Relaxed structures: InAl7P5As3

One point defect at a time was put into InAl7P5As3: Al vacancy (site 7 of 7); As vacancy (site 2 of 3); Cu interstitial. The perfect cell has 32 atoms. Its lattice was held, and the atoms relaxed.

InAl7P5As3 (Cm), relaxed in r2SCAN (VASP):
{"group": "Cm", "cell": {"a": 25.977, "b": 3.96, "c": 6.854, "beta": 95.1}, "sites": [["Al", "2a", 0.1252, 0.5, 0.8784], ["Al", "2a", 0.1256, 0, 0.3733], ["Al", "2a", 0.2491, 0.5, 0.2557], ["Al", "2a", 0.3769, 0.5, 0.6216], ["Al", "2a", 0.3776, 0, 0.128], ["Al", "2a", 0.4967, 0.5, 0.9981], ["Al", "2a", 0.4988, 0, 0.5], ["As", "2a", 0.0303, 0.5, 0.8458], ["As", "2a", 0.0307, 0, 0.3412], ["As", "2a", 0.2832, 0, 0.11], ["In", "2a", 0.2496, 0, 0.7446], ["P", "2a", 0.1514, 0, 0.717], ["P", "2a", 0.1567, 0.5, 0.2209], ["P", "2a", 0.2856, 0.5, 0.5793], ["P", "2a", 0.4049, 0.5, 0.9666], ["P", "2a", 0.4072, 0, 0.4694]]}

InAl7P5As3 (Cm), relaxed in PBEsol (VASP):
{"group": "Cm", "cell": {"a": 25.964, "b": 3.96, "c": 6.85, "beta": 95.08}, "sites": [["Al", "2a", 0.1256, 0.5, 0.8786], ["Al", "2a", 0.1257, 0, 0.3732], ["Al", "2a", 0.2489, 0.5, 0.2559], ["Al", "2a", 0.3768, 0.5, 0.6215], ["Al", "2a", 0.3777, 0, 0.128], ["Al", "2a", 0.4965, 0.5, 0.9977], ["Al", "2a", 0.4987, 0, 0.5002], ["As", "2a", 0.0305, 0.5, 0.846], ["As", "2a", 0.0307, 0, 0.341], ["As", "2a", 0.2832, 0, 0.1096], ["In", "2a", 0.2496, 0, 0.7445], ["P", "2a", 0.1517, 0, 0.717], ["P", "2a", 0.1566, 0.5, 0.221], ["P", "2a", 0.2854, 0.5, 0.5799], ["P", "2a", 0.4047, 0.5, 0.9662], ["P", "2a", 0.4071, 0, 0.4696]]}

A neutral Al vacancy (site 7 of 7) in InAl7P5As3 (Cm), 32-atom cell, spin-polarized, relaxed in r2SCAN (VASP) (doubtful: the cell, or its vacuum, may be too small for this result):
31
Lattice="-0.607 -3.96 6.8274 0.607 -3.96 -6.8274 12.9887 1.98 -0.0054" pbc="T T T"
In 7.127 -1.967 -4.884
P 9.654 -1.973 -4.46
Al 3.623 -3.967 -4.285
P 5.964 -3.984 -3.927
P 2.742 -1.992 -3.26
As 12.325 -1.977 -2.519
Al 6.58 -4.105 -1.684
P 8.847 -4.804 -1.248
Al 3.15 -5.931 -0.857
Al 3.306 -1.989 -0.926
As 5.787 -1.979 -0.78
As 5.531 -5.925 -0.517
Al 12.98 -1.961 -0.149
Al 0.094 -0.025 -0.067
P 2.37 -3.922 0.171
P 2.445 -0.039 0.195
Al 9.688 -4.159 0.944
As 12.13 -3.967 0.93
As 12.085 0.001 0.949
Al 9.654 0.195 0.951
In 6.375 -1.986 1.736
P 8.918 -1.988 1.718
Al 2.963 -3.951 2.528
P 5.313 -3.93 2.897
Al -0.22 -5.979 3.288
Al -0.234 -1.947 3.297
P 2.119 -1.967 3.598
Al 9.553 -1.991 3.979
As 11.924 -1.989 4.373
Al 5.945 -3.801 5.141
P 8.223 -3.121 5.578

A neutral Al vacancy (site 7 of 7) in InAl7P5As3 (Cm), 32-atom cell, spin-polarized, relaxed in PBEsol (VASP) (doubtful: the cell, or its vacuum, may be too small for this result):
31
Lattice="-0.6054 -3.9596 6.8232 0.6054 -3.9596 -6.8232 12.9818 1.9798 -0.003" pbc="T T T"
In 7.149 -1.96 -4.847
P 9.684 -1.97 -4.403
Al 3.634 -3.964 -4.287
P 5.978 -3.982 -3.921
P 2.74 -1.997 -3.265
As 12.195 -1.978 -2.57
Al 6.581 -4.112 -1.67
P 8.847 -4.807 -1.23
Al 3.14 -5.931 -0.856
Al 3.309 -1.991 -0.933
As 5.791 -1.978 -0.775
As 5.529 -5.919 -0.475
Al 12.956 -1.958 -0.208
Al 0.095 -0.03 -0.071
P 2.354 -3.917 0.155
P 2.45 -0.044 0.194
As 12.133 -3.957 0.913
As 12.078 -0.012 0.939
Al 9.691 -4.163 0.958
Al 9.647 0.199 0.967
In 6.374 -1.991 1.742
P 8.91 -1.991 1.722
Al 2.946 -3.953 2.513
P 5.304 -3.929 2.899
Al -0.225 -6.006 3.278
Al -0.234 -1.921 3.291
P 2.127 -1.961 3.593
Al 9.568 -1.992 3.983
As 11.949 -1.99 4.36
Al 5.939 -3.788 5.149
P 8.219 -3.119 5.591

A neutral As vacancy (site 2 of 3) in InAl7P5As3 (Cm), 32-atom cell, spin-polarized, relaxed in r2SCAN (VASP):
31
Lattice="-0.607 -3.96 6.8274 0.607 -3.96 -6.8274 12.9887 1.98 -0.0054" pbc="T T T"
Al 0.663 -3.96 -6.804
In 6.958 -1.981 -4.983
P 9.502 -1.981 -4.924
Al 3.61 -3.937 -4.145
P 5.96 -4.065 -4.015
Al 0.342 -5.943 -3.391
Al 0.41 -1.977 -3.325
P 2.804 -1.978 -3.007
Al 9.974 -1.98 -2.587
As 12.422 -1.982 -2.295
Al 6.733 -4.086 -1.823
P 9.07 0.004 -1.551
P 9.087 -3.97 -1.542
Al 3.238 -5.941 -0.818
As 5.687 -5.941 -0.667
Al 3.391 -1.973 -0.633
Al 0.101 -3.958 0.059
P 2.473 -3.976 0.331
P 2.44 0.02 0.321
Al 9.66 -3.935 0.824
Al 9.633 -0.027 0.807
In 6.004 -1.979 1.017
As 12.135 -3.956 1.119
As 12.089 -0.004 1.07
P 8.659 -1.983 1.778
Al 3.011 -3.981 2.689
P 5.356 -3.854 2.808
P 2.094 -1.981 3.678
Al 9.273 -1.984 4.132
As 11.753 -1.98 4.482
Al 6.117 -3.831 4.997

A neutral As vacancy (site 2 of 3) in InAl7P5As3 (Cm), 32-atom cell, spin-polarized, relaxed in PBEsol (VASP) (doubtful):
31
Lattice="-0.6054 -3.9596 6.8232 0.6054 -3.9596 -6.8232 12.9818 1.9798 -0.003" pbc="T T T"
In 6.943 -1.964 -4.995
P 9.487 -1.979 -4.916
Al 3.603 -3.933 -4.151
P 5.956 -4.048 -4.017
Al 0.34 -5.942 -3.395
Al 0.416 -1.972 -3.322
P 2.811 -1.972 -3.005
Al 9.96 -1.975 -2.576
As 12.414 -1.979 -2.296
Al 6.718 -4.042 -1.821
P 9.075 -3.964 -1.53
P 9.037 -0.005 -1.539
Al 3.249 -5.932 -0.828
As 5.696 -5.948 -0.689
Al 3.445 -1.96 -0.648
Al 0.123 -3.947 0.05
Al 0.068 -0.004 0.009
P 2.502 -3.957 0.316
P 2.46 0.02 0.308
Al 9.658 -3.935 0.831
Al 9.618 -0.027 0.807
As 12.148 -3.952 1.115
In 6.006 -1.983 1.098
As 12.079 -0.002 1.064
P 8.637 -1.984 1.783
Al 3.017 -3.978 2.677
P 5.358 -3.853 2.825
P 2.095 -1.979 3.665
Al 9.234 -1.992 4.141
As 11.727 -1.979 4.473
Al 6.06 -3.963 5.04

A neutral Cu interstitial in InAl7P5As3 (Cm), 32-atom cell, relaxed in r2SCAN (VASP):
33
Lattice="-0.607 -3.96 6.8274 0.607 -3.96 -6.8274 12.9887 1.98 -0.0054" pbc="T T T"
In 7.051 -1.974 -5.016
P 9.564 -1.919 -4.86
Al 3.595 -3.903 -4.221
P 5.937 -3.9 -3.899
Al 0.377 -5.883 -3.38
P 2.73 -1.932 -3.18
Al 10.013 -1.927 -2.509
As 12.454 -1.923 -2.303
Al 6.732 -3.894 -1.71
P 9.101 -3.898 -1.475
P 9.136 0.063 -1.475
Al 3.264 -5.909 -0.867
Al 3.263 -1.9 -0.864
As 5.733 -5.895 -0.724
As 5.734 -1.891 -0.728
Al 0.13 -7.861 0.042
Al 0.086 -3.904 0.048
P 2.482 -3.907 0.247
P 2.492 0.057 0.262
Cu 4.823 -3.874 0.6
Al 9.718 -3.899 0.853
Al 9.729 0.059 0.863
As 12.156 -3.91 1.085
As 12.164 0.066 1.084
In 6.438 -1.87 1.813
P 8.952 -1.921 1.964
Al 2.965 -3.905 2.644
P 5.344 -3.907 2.913
Al -0.234 -5.88 3.449
P 2.127 -1.916 3.645
Al 9.404 -1.91 4.314
As 11.843 -1.919 4.527
Al 6.18 -3.894 5.102

A neutral Cu interstitial in InAl7P5As3 (Cm), 32-atom cell, relaxed in PBEsol (VASP):
33
Lattice="-0.6054 -3.9596 6.8232 0.6054 -3.9596 -6.8232 12.9818 1.9798 -0.003" pbc="T T T"
In 7.045 -1.975 -5.013
P 9.553 -1.919 -4.854
Al 3.592 -3.902 -4.217
P 5.934 -3.898 -3.893
Al 0.379 -5.884 -3.378
P 2.73 -1.932 -3.179
Al 10.006 -1.931 -2.505
As 12.449 -1.924 -2.299
Al 6.725 -3.894 -1.698
P 9.093 -3.898 -1.471
P 9.143 0.061 -1.472
Al 3.257 -5.907 -0.864
Al 3.255 -1.9 -0.862
As 5.727 -5.905 -0.722
As 5.727 -1.882 -0.724
Al 0.134 -7.858 0.044
Al 0.087 -3.903 0.051
P 2.486 -3.905 0.251
P 2.494 0.058 0.266
Cu 4.834 -3.881 0.582
Al 9.704 -3.898 0.854
Al 9.716 0.058 0.867
As 12.144 -3.91 1.088
As 12.154 0.067 1.086
In 6.432 -1.867 1.814
P 8.941 -1.922 1.966
Al 2.964 -3.904 2.641
P 5.343 -3.905 2.903
Al -0.234 -5.878 3.448
P 2.131 -1.914 3.642
Al 9.396 -1.907 4.314
As 11.837 -1.918 4.528
Al 6.194 -3.894 5.091
